Relaxed structures: NbAsP

Shear strain was applied to NbAsP between [001] and [010]. The strain is the decrease of the right angle between them, in hundredths of a radian. Indices refer to the conventional cell of the ordered crystal (C2/m). Only the atoms relaxed in the strained cells.

NbAsP (C2/m), relaxed in AM05 (VASP):
{"group": "C2/m", "cell": {"a": 9.044, "b": 3.29, "c": 7.682, "beta": 118.25}, "sites": [["As", "4i", 0.1423, 0, 0.5283], ["Nb", "4i", 0.154, 0, 0.1888], ["P", "4i", 0.0966, 0.5, 0.8993]]}

NbAsP (C2/m), relaxed in N12 (VASP):
{"group": "C2/m", "cell": {"a": 8.962, "b": 3.241, "c": 7.586, "beta": 118.03}, "sites": [["As", "4i", 0.1416, 0, 0.5276], ["Nb", "4i", 0.1547, 0, 0.1885], ["P", "4i", 0.0956, 0.5, 0.8968]]}

NbAsP (C2/m), relaxed in HSE06 (our DFT code):
{"group": "C2/m", "cell": {"a": 9.047, "b": 3.312, "c": 7.68, "beta": 118.4}, "sites": [["As", "4i", 0.1416, 0, 0.5282], ["Nb", "4i", 0.1545, 0, 0.1892], ["P", "4i", 0.0953, 0.5, 0.8992]]}

NbAsP (C2/m), +1.2% shear strain between [001] and [010], relaxed in r2SCAN (our DFT code):
{"group": "P-1", "cell": {"a": 3.345, "b": 4.834, "c": 7.046, "alpha": 92.22, "beta": 103.17, "gamma": 109.91}, "sites": [["As", "2i", 0.3864, 0.245, 0.5286], ["Nb", "2i", 0.0346, 0.8804, 0.1893], ["P", "2i", 0.3078, 0.7104, 0.901]]}

NbAsP (C2/m), +1.2% shear strain between [001] and [010], relaxed in PBEsol (our DFT code):
{"group": "P-1", "cell": {"a": 3.293, "b": 4.803, "c": 6.993, "alpha": 92.46, "beta": 103.06, "gamma": 109.72}, "sites": [["As", "2i", 0.3863, 0.2439, 0.5284], ["Nb", "2i", 0.0344, 0.8806, 0.1887], ["P", "2i", 0.3053, 0.7069, 0.8987]]}

NbAsP (C2/m), +1.2% shear strain between [001] and [010], relaxed in AM05 (VASP):
{"group": "P-1", "cell": {"a": 3.29, "b": 4.803, "c": 7.006, "alpha": 92.47, "beta": 103.02, "gamma": 109.7}, "sites": [["As", "2i", 0.386, 0.2436, 0.5283], ["Nb", "2i", 0.0347, 0.8809, 0.1888], ["P", "2i", 0.3054, 0.7061, 0.8994]]}

NbAsP (C2/m), +1.2% shear strain between [001] and [010], relaxed in N12 (VASP):
{"group": "P-1", "cell": {"a": 3.241, "b": 4.756, "c": 6.937, "alpha": 92.83, "beta": 102.95, "gamma": 109.59}, "sites": [["As", "2i", 0.3862, 0.2444, 0.5277], ["Nb", "2i", 0.0337, 0.8793, 0.1885], ["P", "2i", 0.3041, 0.7053, 0.8969]]}

NbAsP (C2/m), +1.2% shear strain between [001] and [010], relaxed in HSE06 (our DFT code):
{"group": "P-1", "cell": {"a": 3.312, "b": 4.81, "c": 6.991, "alpha": 92.3, "beta": 103.14, "gamma": 109.81}, "sites": [["As", "2i", 0.3865, 0.2451, 0.528], ["Nb", "2i", 0.0345, 0.8801, 0.1892], ["P", "2i", 0.3063, 0.7088, 0.8991]]}

NbAsP (C2/m), +2.4% shear strain between [001] and [010], relaxed in r2SCAN (our DFT code):
{"group": "P-1", "cell": {"a": 3.345, "b": 4.825, "c": 7.03, "alpha": 92.49, "beta": 102.64, "gamma": 109.62}, "sites": [["As", "2i", 0.3862, 0.245, 0.5286], ["Nb", "2i", 0.0345, 0.8805, 0.1893], ["P", "2i", 0.3099, 0.7102, 0.9011]]}

NbAsP (C2/m), +2.4% shear strain between [001] and [010], relaxed in PBEsol (our DFT code):
{"group": "P-1", "cell": {"a": 3.294, "b": 4.794, "c": 6.977, "alpha": 92.73, "beta": 102.53, "gamma": 109.44}, "sites": [["As", "2i", 0.3864, 0.2439, 0.5284], ["Nb", "2i", 0.0342, 0.8806, 0.1887], ["P", "2i", 0.3078, 0.7068, 0.8987]]}

NbAsP (C2/m), +2.4% shear strain between [001] and [010], relaxed in AM05 (VASP):
{"group": "P-1", "cell": {"a": 3.29, "b": 4.794, "c": 6.991, "alpha": 92.74, "beta": 102.49, "gamma": 109.41}, "sites": [["As", "2i", 0.3861, 0.2436, 0.5284], ["Nb", "2i", 0.0345, 0.8811, 0.1888], ["P", "2i", 0.308, 0.706, 0.8994]]}

NbAsP (C2/m), +2.4% shear strain between [001] and [010], relaxed in N12 (VASP):
{"group": "P-1", "cell": {"a": 3.241, "b": 4.747, "c": 6.922, "alpha": 93.09, "beta": 102.42, "gamma": 109.31}, "sites": [["As", "2i", 0.3865, 0.2444, 0.5277], ["Nb", "2i", 0.0336, 0.8794, 0.1886], ["P", "2i", 0.307, 0.7052, 0.897]]}

NbAsP (C2/m), +2.4% shear strain between [001] and [010], relaxed in HSE06 (our DFT code):
{"group": "P-1", "cell": {"a": 3.313, "b": 4.801, "c": 6.976, "alpha": 92.57, "beta": 102.62, "gamma": 109.53}, "sites": [["As", "2i", 0.3864, 0.2451, 0.528], ["Nb", "2i", 0.0344, 0.8803, 0.1892], ["P", "2i", 0.3085, 0.7087, 0.8991]]}

NbAsP (C2/m), +3.6% shear strain between [001] and [010], relaxed in r2SCAN (our DFT code):
{"group": "P-1", "cell": {"a": 3.345, "b": 4.816, "c": 7.014, "alpha": 92.76, "beta": 102.11, "gamma": 109.34}, "sites": [["As", "2i", 0.3862, 0.245, 0.5286], ["Nb", "2i", 0.0341, 0.8806, 0.1893], ["P", "2i", 0.3121, 0.7101, 0.901]]}

NbAsP (C2/m), +3.6% shear strain between [001] and [010], relaxed in PBEsol (our DFT code):
{"group": "P-1", "cell": {"a": 3.294, "b": 4.786, "c": 6.962, "alpha": 93.0, "beta": 102.0, "gamma": 109.15}, "sites": [["As", "2i", 0.3865, 0.244, 0.5284], ["Nb", "2i", 0.0341, 0.8808, 0.1887], ["P", "2i", 0.3103, 0.7067, 0.8987]]}

NbAsP (C2/m), +3.6% shear strain between [001] and [010], relaxed in AM05 (VASP):
{"group": "P-1", "cell": {"a": 3.29, "b": 4.785, "c": 6.976, "alpha": 93.01, "beta": 101.96, "gamma": 109.13}, "sites": [["As", "2i", 0.3863, 0.2437, 0.5284], ["Nb", "2i", 0.0343, 0.8812, 0.1888], ["P", "2i", 0.3106, 0.7058, 0.8994]]}

NbAsP (C2/m), +3.6% shear strain between [001] and [010], relaxed in N12 (VASP):
{"group": "P-1", "cell": {"a": 3.241, "b": 4.739, "c": 6.907, "alpha": 93.36, "beta": 101.89, "gamma": 109.02}, "sites": [["As", "2i", 0.3867, 0.2445, 0.5277], ["Nb", "2i", 0.0334, 0.8796, 0.1886], ["P", "2i", 0.3098, 0.705, 0.897]]}

NbAsP (C2/m), +3.6% shear strain between [001] and [010], relaxed in HSE06 (our DFT code):
{"group": "P-1", "cell": {"a": 3.313, "b": 4.792, "c": 6.961, "alpha": 92.84, "beta": 102.09, "gamma": 109.24}, "sites": [["As", "2i", 0.3864, 0.2452, 0.528], ["Nb", "2i", 0.0342, 0.8804, 0.1892], ["P", "2i", 0.3107, 0.7086, 0.8991]]}
